CoPt2Fe (R-3m)

This crystal was derived from CoPt2Ni (R-3m; itself made from Ni by substitution) by replacing Ni by Fe.

How was it computed?
PBEsol: plane-wave DFT (VASP), gave the structure
PET-OMat-S: machine-learned potential, relaxed for itself

Computing times, on virtual CPUs of a shared server
Method | k-points | One run
PBEsol (VASP) | 17×17×17 | 3.4 min on 8 CPUs
SCAN (VASP) | 17×17×17 | 15 min on 12 CPUs
PET-OMat-S | n/a | 1.1 s on 1 CPU
One run is the wall time to compute the 4-atom cell from scratch, at fixed geometry with those k-points, plus any analysis of its bands, orbitals and charges, which differs between methods.

The plasma energy is the unscreened one, from the bands' slopes on the Fermi surface, which was sampled on a fine grid of its own, and not on the k-mesh. It is not the plasmon's energy, which is shifted by transitions between bands. Among metals that have been measured, Drude fits to optical data mostly come within 10% of such values for simple and noble metals. They are up to about 40% lower for transition metals and their compounds, and lower still for strongly correlated ones. The mean over directions is a root mean square, and can be far from the value in any one direction: here the values in the basal plane and along c differ by a factor of up to 1.6. Spin-orbit coupling can matter with Pt: in tests on metals with 5d elements, it lowered the plasma energy by 5% typically and 17% at most. Bulk CoPt2Fe was computed with parallel spins. At its relaxed geometry under PBEsol, one antiparallel start ends about 245 meV per magnetic atom higher, and no other order was tried.

What does the calculation predict?
Property | Method and value
Formation energy (eV/atom) | PBEsol gives −0.054, PET-OMat-S gives −0.085
Spin moment per atom (μB) | PBEsol gives 1.30
Volume per atom (Å³) | PBEsol gives 13.28, PET-OMat-S gives 13.82
Drude plasma energy (mean over directions), in eV | PBEsol gives 6.43

It has no band gap in PBEsol, and the states at the Fermi level are mainly Co d, Pt d and Fe d. In Quantum ESPRESSO, PBEsol converged to another spin state.

What is known of its stability?
At 0 K, PET-OMat-S finds no imaginary vibration in a supercell of 64 atoms.

Where are the atoms?
The crystal is trigonal (R-3m). Its primitive cell in extended XYZ format, in Å:
4
Lattice="1.3375 2.3166 0 -1.3375 2.3166 0 0 -1.5444 8.5725" pbc="T T T"
Co 0 0 0
Fe 0 1.544 4.286
Pt 0 3.089 2.127
Pt 0 0 6.445